Crystal record: Nb2PtPd (P4/mmm)

This crystal was derived from Nb2PtNi (P4/mmm) by replacing Ni by Pd.

Structure relaxed by r2SCAN in our DFT code. Relaxed separately: the hybrid HSE06 (our DFT code).

Computing times, on virtual CPUs of a shared Intel Xeon server
Method | k-points | One run
r2SCAN (our DFT code) | 9×9×9 | 46 s on 1 CPU
r2SCAN-L (VASP) | 9×9×9 | not given
rSCAN (GPAW) | 9×9×9 | not given
HSE06 (our DFT code) | 7×7×7 | 75 s on 2 CPUs
HSEsol+SOC (our DFT code) | 7×7×7 | 2 min on 8 CPUs
One run is the wall time to compute the 4-atom cell from scratch, at fixed geometry with those k-points, plus any analysis of its bands, orbitals and charges, which differs between methods.

The plasma energy is the unscreened one, from the bands' slopes on the Fermi surface, which was sampled on a fine grid of its own, and not on the k-mesh. It is not the plasmon's energy, which is shifted by transitions between bands. Among metals that have been measured, Drude fits to optical data mostly come within 10% of such values for simple and noble metals. They are up to about 40% lower for transition metals and their compounds, and lower still for strongly correlated ones. The mean over directions is a root mean square. Spin-orbit coupling can matter with Pt: in tests on metals with 5d elements, it lowered the plasma energy by 5% typically and 17% at most. The resistivity is only the part that phonons cause in a perfect, ordered crystal, by the Boltzmann equation with harmonic phonons and no thermal expansion. In tests, half of 74 compounds measured 1.1 to 2 times r2SCAN's value, or 1.2 to 2.1 times PBEsol's, in part from their defects. A quarter measured more, carbides often several times as much, and a few about a third less than was computed. Spin-orbit coupling is left out, and can matter with Pt: in tests with Ta, W, Re, Ir and Pt, leaving it out put the resistivity 4 to 36% low. The mean over directions is the inverse of the mean conductivity, and is near a polycrystal's value. HSE06 tends to make a metal's bands too wide and its moments too large, so a GGA is often nearer to measurement.

{"space_group": "P4/mmm (No. 123)", "abc_angstrom": [3.968, 3.968, 4.097], "angles": [90, 90, 90], "sites": [["Pd", "1a", 0, 0, 0], ["Nb", "2e", 0, 0.5, 0.5], ["Pt", "1c", 0.5, 0.5, 0]]}

Property | Method and value
Formation energy (eV/atom) | r2SCAN gives −0.517, HSE06 gives −0.586
Volume per atom (Å³) | r2SCAN gives 16.12, HSE06 gives 15.93
Resistivity from phonons at 300 K (mean over directions), in μΩ cm | r2SCAN gives 11.4
Drude plasma energy (mean over directions), in eV | r2SCAN gives 6.56

It has no band gap in r2SCAN. It has none in HSE06 or HSEsol+SOC either.

At 0 K, r2SCAN finds no imaginary vibration in a supercell of 108 atoms.